Relaxed structures: CaPd2GeSi

One point defect at a time was put into CaPd2GeSi: Ca vacancy; Pd-on-Ca antisite; Pd vacancy (5-fold site). The perfect cell has 30 atoms. Its lattice was held, and the atoms relaxed.

CaPd2GeSi (P4/nmm), relaxed in r2SCAN:
{"group": "P4/nmm", "origin": 2, "cell": {"a": 4.233, "c": 10.112}, "sites": [["Ca", "2c", 0.25, 0.25, 0.7497], ["Ge", "2b", 0.25, 0.75, 0.5], ["Pd", "2a", 0.25, 0.75, 0], ["Pd", "2c", 0.25, 0.25, 0.3568], ["Si", "2c", 0.25, 0.25, 0.1212]]}

A neutral Ca vacancy in CaPd2GeSi (P4/nmm), 30-atom cell, relaxed in r2SCAN:
{"group": "Cmm2", "cell": {"a": 5.986, "b": 17.959, "c": 10.112}, "sites": [["Ca", "2b", 0, 0.5, 0.7504], ["Ca", "4e", 0, 0.1659, 0.7497], ["Ca", "4e", 0, 0.3329, 0.2505], ["Ge", "4c", 0.25, 0.25, 0.4996], ["Ge", "8f", 0.2473, 0.4176, 0.4967], ["Pd", "2a", 0, 0, 0.6398], ["Pd", "2b", 0, 0.5, 0.3531], ["Pd", "4c", 0.25, 0.25, 0.9992], ["Pd", "4e", 0, 0.1655, 0.3576], ["Pd", "4e", 0, 0.3334, 0.6454], ["Pd", "8f", 0.2469, 0.0826, 0.0034], ["Si", "2a", 0, 0, 0.8769], ["Si", "2b", 0, 0.5, 0.1198], ["Si", "4e", 0, 0.1675, 0.1218], ["Si", "4e", 0, 0.3352, 0.8815]]}

A neutral Ca vacancy in CaPd2GeSi (P4/nmm), 30-atom cell, relaxed in PBEsol:
{"group": "Cmm2", "cell": {"a": 5.943, "b": 17.829, "c": 10.07}, "sites": [["Ca", "2b", 0, 0.5, 0.7507], ["Ca", "4e", 0, 0.166, 0.7505], ["Ca", "4e", 0, 0.3328, 0.2499], ["Ge", "4c", 0.25, 0.25, 0.4997], ["Ge", "8f", 0.2488, 0.4176, 0.4967], ["Pd", "2a", 0, 0, 0.6406], ["Pd", "2b", 0, 0.5, 0.3546], ["Pd", "4c", 0.25, 0.25, 0.999], ["Pd", "4e", 0, 0.1658, 0.3577], ["Pd", "4e", 0, 0.3336, 0.6442], ["Pd", "8f", 0.2476, 0.0828, 0.0031], ["Si", "2a", 0, 0, 0.8768], ["Si", "2b", 0, 0.5, 0.1216], ["Si", "4e", 0, 0.1674, 0.1228], ["Si", "4e", 0, 0.3351, 0.8798]]}

A neutral Pd-on-Ca antisite in CaPd2GeSi (P4/nmm), 30-atom cell, relaxed in r2SCAN:
30
Lattice="4.233 4.233 0 -4.233 8.466 0 0 0 10.1119" pbc="T T T"
Pd -0.024 4.194 0.002
Pd 2.283 6.169 0.012
Pd -4.16 8.393 0.088
Pd -0.234 8.508 0.119
Pd -2.163 6.301 0.15
Si 0.097 6.33 1.105
Si -0.171 10.577 1.278
Si 0.085 2.039 1.358
Ca 2.12 8.395 2.448
Pd -2.12 9.477 2.394
Ca 2.075 4.258 2.603
Pd -0.185 6.478 3.463
Pd 0.21 10.597 3.61
Pd -0.093 2.136 3.767
Ge -2.019 10.436 4.921
Ge -0.112 4.354 5.014
Ge 1.942 6.411 5.032
Ge 0.103 8.479 5.089
Ge 0.014 12.651 5.086
Ge -2.075 6.22 5.163
Pd 2.023 4.193 6.374
Pd -2.047 8.386 6.458
Pd -2.087 4.174 6.736
Ca 0 2.055 7.492
Ca -0.006 10.548 7.615
Ca -0.012 6.332 7.722
Si 2.175 4.189 8.78
Si -2.182 8.439 8.828
Si 1.968 8.384 9.106
Pd 2.015 2.157 9.978

A neutral Pd-on-Ca antisite in CaPd2GeSi (P4/nmm), 30-atom cell, relaxed in PBEsol:
30
Lattice="4.2022 4.2022 0 -4.2022 8.4045 0 0 0 10.0705" pbc="T T T"
Pd -0.013 4.161 0.006
Pd 2.191 6.203 0.019
Pd -4.167 8.35 0.104
Pd -0.122 8.368 0.104
Pd -2.154 6.281 0.173
Si 0.06 6.238 1.192
Si -0.18 10.452 1.245
Si 0.071 2.042 1.328
Pd -2.076 9.218 2.316
Ca 2.103 8.329 2.478
Ca 2.059 4.207 2.578
Pd -0.2 6.423 3.521
Pd 0.177 10.572 3.555
Pd -0.034 2.066 3.7
Ge -2.006 10.381 4.899
Ge -0.093 4.27 4.988
Ge 1.973 6.34 4.997
Ge 0.039 8.454 5.029
Ge -4.174 8.369 5.094
Ge -2.1 6.253 5.152
Pd 2.03 4.157 6.366
Pd -2.04 8.391 6.496
Pd 2.095 8.359 6.61
Ca -0.015 2.066 7.5
Ca 0.002 10.496 7.609
Ca -0.017 6.282 7.652
Si 2.144 4.19 8.763
Si -2.145 8.363 8.85
Si 2.011 8.381 8.978
Pd 2.018 2.138 9.951

A neutral Pd vacancy (5-fold site) in CaPd2GeSi (P4/nmm), 30-atom cell, relaxed in r2SCAN:
{"group": "Cmm2", "cell": {"a": 5.986, "b": 17.959, "c": 10.112}, "sites": [["Ca", "2a", 0, 0, 0.2428], ["Ca", "2b", 0, 0.5, 0.7513], ["Ca", "4e", 0, 0.1663, 0.7461], ["Ca", "4e", 0, 0.3332, 0.2545], ["Ge", "4c", 0.25, 0.25, 0.4997], ["Ge", "8f", 0.2224, 0.0749, 0.5082], ["Pd", "2b", 0, 0.5, 0.36], ["Pd", "4c", 0.25, 0.25, 0.9958], ["Pd", "4e", 0, 0.1649, 0.3573], ["Pd", "4e", 0, 0.3407, 0.6316], ["Pd", "8f", 0.2455, 0.4143, 0.9996], ["Si", "2a", 0, 0, 0.8948], ["Si", "2b", 0, 0.5, 0.1228], ["Si", "4e", 0, 0.1679, 0.1217], ["Si", "4e", 0, 0.3318, 0.8699]]}

A neutral Pd vacancy (5-fold site) in CaPd2GeSi (P4/nmm), 30-atom cell, relaxed in PBEsol:
{"group": "Cmm2", "cell": {"a": 5.943, "b": 17.829, "c": 10.07}, "sites": [["Ca", "2a", 0, 0, 0.2427], ["Ca", "2b", 0, 0.5, 0.7517], ["Ca", "4e", 0, 0.1666, 0.7467], ["Ca", "4e", 0, 0.3331, 0.2531], ["Ge", "4c", 0.25, 0.25, 0.4997], ["Ge", "8f", 0.2256, 0.0755, 0.5085], ["Pd", "2b", 0, 0.5, 0.3602], ["Pd", "4c", 0.25, 0.25, 0.9969], ["Pd", "4e", 0, 0.1646, 0.3581], ["Pd", "4e", 0, 0.34, 0.633], ["Pd", "8f", 0.2465, 0.4149, 0.9987], ["Si", "2a", 0, 0, 0.8879], ["Si", "2b", 0, 0.5, 0.1233], ["Si", "4e", 0, 0.1674, 0.1228], ["Si", "4e", 0, 0.3319, 0.8702]]}
